Computed properties of AgAsBr4 (C2/m)

AgAsBr4 was built from CuSbCl4 (C2/m; itself made from CoCl2 by substitution) by replacing Sb by As, then replacing Cl by Br, then replacing Cu by Ag.

Method
Structure relaxed by PBE+D3(BJ) in the program VASP. Also run on that structure: the hybrid HSE06 (our DFT code). Relaxed separately: the machine-learned potential MACE-MPA-0+D3(BJ).

Computing times, on virtual CPUs of a shared Intel Xeon (Granite Rapids) server
Method | k-points | One run
PBE+D3(BJ) (VASP) | 7×7×4 | not given
r2SCAN+D3(BJ) (GPAW) | 7×7×4 | 3.7 min on 6 CPUs
HSE06 (our DFT code) | 4×4×2 | not given
MACE-MPA-0+D3(BJ) | n/a | under 1 s on 1 CPU
One run is the wall time to compute the 6-atom cell from scratch, at fixed geometry with those k-points, plus any analysis of its bands, orbitals and charges, which differs between methods.

The formation energy's elemental references include the Br2 molecule. In PBE+D3(BJ), the conduction edge lies off the points of symmetry and was only roughly located, which at times puts the electron mass 10% or more off.

Structure
The crystal is monoclinic (C2/m). Its primitive cell in POSCAR format:
AgAsBr4
1.0
6.241 -1.9298 -0.0602
6.241 1.9298 -0.0602
-1.1618 0 6.9937
Br Ag As
4 1 1
Direct
0.128 0.128 0.3931
0.376 0.376 0.1556
0.624 0.624 0.8444
0.872 0.872 0.6069
0 0 0
0.5 0.5 0.5

Ag has 6 Br at 2.82 to 2.96 Å; As has 6 Br at 2.65 to 2.70 Å.

Properties
Property | PBE+D3(BJ) | HSE06 | MACE-MPA-0+D3(BJ)
Band gap (eV) | 1.08 | 2.08 | n/a
Formation energy (eV/atom) | −0.556 | n/a | −0.638
Volume per atom (Å³) | 28.03 | n/a | 28.12
Bulk modulus (GPa) | 17 | n/a | 17
Harmonic-mean electron mass (m_e) | 0.565 | n/a | n/a
Shear modulus (GPa) | 8 | n/a | 8

In PBE+D3(BJ) the gap is nearly direct; the valence edge is mainly Br p and Ag d; the conduction edge is mainly As p and Br p.

Stability
At 0 K, PBE+D3(BJ) finds it unstable, with imaginary vibration at the zone centre (down to 59i cm⁻¹), though local-orbital vdW-DF-cx in the program SIESTA finds no imaginary vibration at the zone centre.